Relaxed structures: Cd4HgS2Te3

In Cd4HgS2Te3, every Cd atom was replaced by Mg or Zn. Each began in the structure of Cd4HgS2Te3, and the atoms and the lattice relaxed within its symmetry.

Cd4HgS2Te3 (Cm), relaxed in HSE06 (VASP):
{"group": "Cm", "cell": {"a": 23.172, "b": 4.455, "c": 6.264, "beta": 105.68}, "sites": [["Cd", "2a", 0.1117, 0.5, 0.5918], ["Cd", "2a", 0.2995, 0.5, 0.7766], ["Cd", "2a", 0.4007, 0, 0.4336], ["Cd", "2a", 0.4887, 0.5, 0.9742], ["Hg", "2a", 0.1991, 0, 0.2181], ["S", "2a", 0.2044, 0.5, 0.4508], ["S", "2a", 0.3959, 0.5, 0.6444], ["Te", "2a", 0.0002, 0.5, 0.256], ["Te", "2a", 0.0989, 0, 0.8505], ["Te", "2a", 0.301, 0, 0.054]]}

Mg4HgS2Te3 (Cm), relaxed in PBEsol (VASP):
{"group": "Cm", "cell": {"a": 22.623, "b": 4.364, "c": 6.088, "beta": 105.56}, "sites": [["Hg", "2a", 0.1992, 0, 0.2143], ["Mg", "2a", 0.1128, 0.5, 0.5867], ["Mg", "2a", 0.3001, 0.5, 0.7693], ["Mg", "2a", 0.4006, 0, 0.4468], ["Mg", "2a", 0.4863, 0.5, 0.973], ["S", "2a", 0.2055, 0.5, 0.4602], ["S", "2a", 0.3956, 0.5, 0.6441], ["Te", "2a", 0.0964, 0, 0.8441], ["Te", "2a", 0.3041, 0, 0.0535], ["Te", "2a", 0.4993, 0, 0.2581]]}

Mg4HgS2Te3 (Cm), relaxed in r2SCAN (VASP):
{"group": "Cm", "cell": {"a": 22.687, "b": 4.383, "c": 6.12, "beta": 105.55}, "sites": [["Hg", "2a", 0.1992, 0, 0.2128], ["Mg", "2a", 0.1121, 0.5, 0.5857], ["Mg", "2a", 0.3003, 0.5, 0.7702], ["Mg", "2a", 0.4006, 0, 0.4463], ["Mg", "2a", 0.4867, 0.5, 0.973], ["S", "2a", 0.2054, 0.5, 0.4655], ["S", "2a", 0.3959, 0.5, 0.6452], ["Te", "2a", 0.0963, 0, 0.842], ["Te", "2a", 0.3046, 0, 0.0532], ["Te", "2a", 0.499, 0, 0.256]]}

Zn4HgS2Te3 (Cm), relaxed in PBEsol (VASP):
{"group": "Cm", "cell": {"a": 21.516, "b": 4.174, "c": 5.859, "beta": 105.62}, "sites": [["Hg", "2a", 0.1982, 0, 0.2208], ["S", "2a", 0.2055, 0.5, 0.4859], ["S", "2a", 0.3959, 0.5, 0.6382], ["Te", "2a", 0, 0.5, 0.2468], ["Te", "2a", 0.0926, 0, 0.8317], ["Te", "2a", 0.307, 0, 0.0508], ["Zn", "2a", 0.1098, 0.5, 0.5899], ["Zn", "2a", 0.3032, 0.5, 0.7807], ["Zn", "2a", 0.4027, 0, 0.4375], ["Zn", "2a", 0.485, 0.5, 0.9678]]}

Zn4HgS2Te3 (Cm), relaxed in r2SCAN (VASP):
{"group": "Cm", "cell": {"a": 21.662, "b": 4.203, "c": 5.906, "beta": 105.61}, "sites": [["Hg", "2a", 0.198, 0, 0.2192], ["S", "2a", 0.2056, 0.5, 0.4877], ["S", "2a", 0.3961, 0.5, 0.6391], ["Te", "2a", 0.0927, 0, 0.8311], ["Te", "2a", 0.307, 0, 0.0506], ["Te", "2a", 0.4999, 0, 0.2465], ["Zn", "2a", 0.1099, 0.5, 0.5902], ["Zn", "2a", 0.3033, 0.5, 0.7808], ["Zn", "2a", 0.4024, 0, 0.4366], ["Zn", "2a", 0.4851, 0.5, 0.9682]]}

Mg4HgS2Te3 (Cm), held on the lattice of Cd4HgS2Te3, relaxed in HSE06 (VASP):
{"group": "Cm", "cell": {"a": 23.172, "b": 4.455, "c": 6.264, "beta": 105.68}, "sites": [["Hg", "2a", 0.1997, 0, 0.2119], ["Mg", "2a", 0.1122, 0.5, 0.5869], ["Mg", "2a", 0.2999, 0.5, 0.7691], ["Mg", "2a", 0.4004, 0, 0.4431], ["Mg", "2a", 0.4871, 0.5, 0.9731], ["S", "2a", 0.2049, 0.5, 0.4647], ["S", "2a", 0.396, 0.5, 0.6475], ["Te", "2a", 0.0974, 0, 0.8446], ["Te", "2a", 0.3038, 0, 0.0535], ["Te", "2a", 0.4988, 0, 0.2554]]}

Mg4HgS2Te3 (Cm), held on the lattice of Cd4HgS2Te3, relaxed in PBEsol (VASP):
{"group": "Cm", "cell": {"a": 22.935, "b": 4.419, "c": 6.195, "beta": 105.67}, "sites": [["Hg", "2a", 0.1995, 0, 0.1852], ["Mg", "2a", 0.1126, 0.5, 0.6384], ["Mg", "2a", 0.2999, 0.5, 0.8309], ["Mg", "2a", 0.4004, 0, 0.3556], ["Mg", "2a", 0.4868, 0.5, 0.0004], ["S", "2a", 0.2052, 0.5, 0.9496], ["S", "2a", 0.3958, 0.5, 0.1456], ["Te", "2a", 0.0971, 0, 0.3494], ["Te", "2a", 0.3037, 0, 0.554], ["Te", "2a", 0.499, 0, 0.741]]}

Mg4HgS2Te3 (Cm), held on the lattice of Cd4HgS2Te3, relaxed in r2SCAN (VASP):
{"group": "Cm", "cell": {"a": 23.159, "b": 4.464, "c": 6.249, "beta": 105.63}, "sites": [["Hg", "2a", 0.1995, 0, 0.211], ["Mg", "2a", 0.1122, 0.5, 0.5864], ["Mg", "2a", 0.3, 0.5, 0.7693], ["Mg", "2a", 0.4003, 0, 0.4444], ["Mg", "2a", 0.487, 0.5, 0.9734], ["S", "2a", 0.205, 0.5, 0.4666], ["S", "2a", 0.3961, 0.5, 0.6475], ["Te", "2a", 0.097, 0, 0.843], ["Te", "2a", 0.3041, 0, 0.0532], ["Te", "2a", 0.4988, 0, 0.2553]]}
